Relaxed structures: PtAs

In PtAs, one Pt atom in 18 was replaced by Ni or Cu. All runs used one cell of 36 atoms, in which the atoms and the lattice relaxed.

Ni substituting for Pt in PtAs (P-3m1), 1 in 18, relaxed in r2SCAN:
{"group": "R3m", "cell": {"a": 11.501, "c": 18.125}, "sites": [["As", "9b", 0.1052, 0.2104, 0.7945], ["As", "9b", 0.1104, 0.5552, 0.3209], ["As", "9b", 0.1105, 0.5552, 0.7907], ["As", "9b", 0.1108, 0.5554, 0.124], ["As", "9b", 0.1109, 0.5554, 0.9862], ["As", "9b", 0.111, 0.5555, 0.653], ["Ni", "3a", 0, 0, 0.8475], ["Pt", "3a", 0, 0, 0.1758], ["Pt", "3a", 0, 0, 0.5099], ["Pt", "9b", 0.2199, 0.1099, 0.9332], ["Pt", "9b", 0.2218, 0.1109, 0.6008], ["Pt", "9b", 0.2222, 0.1111, 0.267], ["Pt", "18c", 0.0004, 0.3322, 0.8426]]}

Ni substituting for Pt in PtAs (P-3m1), 1 in 18, relaxed in PBEsol:
{"group": "R3m", "cell": {"a": 11.492, "c": 17.929}, "sites": [["As", "9b", 0.1049, 0.2098, 0.7953], ["As", "9b", 0.1098, 0.5549, 0.32], ["As", "9b", 0.1104, 0.5552, 0.7917], ["As", "9b", 0.1106, 0.5553, 0.9854], ["As", "9b", 0.1107, 0.5554, 0.1248], ["As", "9b", 0.1108, 0.5554, 0.6524], ["Ni", "3a", 0, 0, 0.8481], ["Pt", "3a", 0, 0, 0.1766], ["Pt", "3a", 0, 0, 0.5104], ["Pt", "9b", 0.2193, 0.1096, 0.9324], ["Pt", "9b", 0.2217, 0.1109, 0.5999], ["Pt", "9b", 0.2221, 0.1111, 0.2664], ["Pt", "18c", 0.0005, 0.3321, 0.8433]]}

Cu substituting for Pt in PtAs (P-3m1), 1 in 18, relaxed in r2SCAN:
{"group": "R3m", "cell": {"a": 11.531, "c": 18.117}, "sites": [["As", "9b", 0.1081, 0.5541, 0.3198], ["As", "9b", 0.1096, 0.5548, 0.6534], ["As", "9b", 0.1102, 0.2203, 0.7925], ["As", "9b", 0.1108, 0.5554, 0.7913], ["As", "9b", 0.1108, 0.5554, 0.9862], ["As", "9b", 0.1111, 0.5555, 0.1244], ["Cu", "3a", 0, 0, 0.8457], ["Pt", "3a", 0, 0, 0.176], ["Pt", "3a", 0, 0, 0.5098], ["Pt", "9b", 0.2183, 0.1091, 0.9336], ["Pt", "9b", 0.2216, 0.1108, 0.6012], ["Pt", "9b", 0.2218, 0.1109, 0.267], ["Pt", "18c", 0.0004, 0.3334, 0.51]]}

Cu substituting for Pt in PtAs (P-3m1), 1 in 18, relaxed in PBEsol:
{"group": "R3m", "cell": {"a": 11.52, "c": 17.924}, "sites": [["As", "9b", 0.1077, 0.5539, 0.3188], ["As", "9b", 0.1093, 0.5546, 0.6529], ["As", "9b", 0.1098, 0.2196, 0.7935], ["As", "9b", 0.1107, 0.5553, 0.7923], ["As", "9b", 0.1107, 0.5553, 0.9854], ["As", "9b", 0.1111, 0.2222, 0.4584], ["Cu", "3a", 0, 0, 0.8465], ["Pt", "3a", 0, 0, 0.1767], ["Pt", "3a", 0, 0, 0.5104], ["Pt", "9b", 0.2174, 0.1087, 0.9327], ["Pt", "9b", 0.2215, 0.1108, 0.6004], ["Pt", "9b", 0.2218, 0.1109, 0.2663], ["Pt", "18c", 0.0007, 0.3336, 0.5107]]}
